Computed properties of ZrIrRhIn (I-4m2)

The starting structure is a calculated one from the Open Quantum Materials Database.

Method
Structure relaxed by r2SCAN in our DFT code. Relaxed separately: the hybrid HSE06 (our DFT code).

Computing times, on virtual CPUs of a shared AMD EPYC server
Method | k-points | One run
r2SCAN (our DFT code) | 11×11×11 | 64 s on 1 CPU
r2SCAN-L (VASP) | 11×11×11 | not given
rSCAN (GPAW) | 11×11×11 | not given
HSE06 (our DFT code) | 9×9×9 | 37 s on 6 CPUs
HSE12s (our DFT code) | 9×9×9 | 38 s on 6 CPUs
PBEsol+DMFT (w2dynamics) | 14×14×14 | not given
One run is the wall time to compute the 4-atom cell from scratch, at fixed geometry with those k-points, plus any analysis of its bands, orbitals and charges, which differs between methods. DMFT's k-points and times are for primitive cells, which can have fewer atoms, and one run covers its bands and all the iterations of its loop.

The plasma energy is the unscreened one, from the bands' slopes on the Fermi surface, which was sampled on a fine grid of its own, and not on the k-mesh. It is not the plasmon's energy, which is shifted by transitions between bands. Among metals that have been measured, Drude fits to optical data mostly come within 10% of such values for simple and noble metals. They are up to about 40% lower for transition metals and their compounds, and lower still for strongly correlated ones. The mean over directions is a root mean square, and can be far from the value in any one direction: here the values in the basal plane and along c differ by a factor of up to 4.5. Spin-orbit coupling can matter with Ir: in tests on metals with 5d elements, it lowered the plasma energy by 5% typically and 17% at most. The resistivity is only the part that phonons cause in a perfect, ordered crystal, by the Boltzmann equation with harmonic phonons and no thermal expansion. In tests, half of 74 compounds measured 1.1 to 2 times r2SCAN's value, or 1.2 to 2.1 times PBEsol's, in part from their defects. A quarter measured more, carbides often several times as much, and a few about a third less than was computed. Spin-orbit coupling is left out, and can matter with Ir: in tests with Ta, W, Re, Ir and Pt, leaving it out put the resistivity 4 to 36% low. The mean over directions is the inverse of the mean conductivity, and is near a polycrystal's value. HSE06 tends to make a metal's bands too wide and its moments too large, so a GGA is often nearer to measurement.

Properties
Formation energy (eV/atom): r2SCAN gives −0.801, HSE06 gives −0.926
Volume per atom (Å³): r2SCAN gives 16.99, HSE06 gives 16.83
Resistivity from phonons at 300 K (mean over directions), in μΩ cm: r2SCAN gives 11.0
Drude plasma energy (mean over directions), in eV: r2SCAN gives 4.80

It has no band gap in r2SCAN, and the states at the Fermi level are mainly Zr d, Rh d and Ir d. It has none in HSE06 or HSE12s either. Dynamical mean-field theory (PBEsol+DMFT in w2dynamics; U = 4.5 eV and J = 0.67 eV on Rh d) describes the paramagnet at 600 K. Such results depend on U and J. The paramagnet is a Fermi liquid. It has a mass enhancement of 1.0 and no large unscreened d moment.

Stability
At 0 K, r2SCAN finds no imaginary vibration in a supercell of 256 atoms.

Structure
The crystal is tetragonal (I-4m2). Its primitive cell in fractional coordinates:
a, b, c = 4.725, 4.725, 4.725 Å; α, β, γ = 125.13°, 125.13°, 81.32°
Zr 0 0 0
Rh 0.25 0.75 0.5
In 0.5 0.5 0
Ir 0.75 0.25 0.5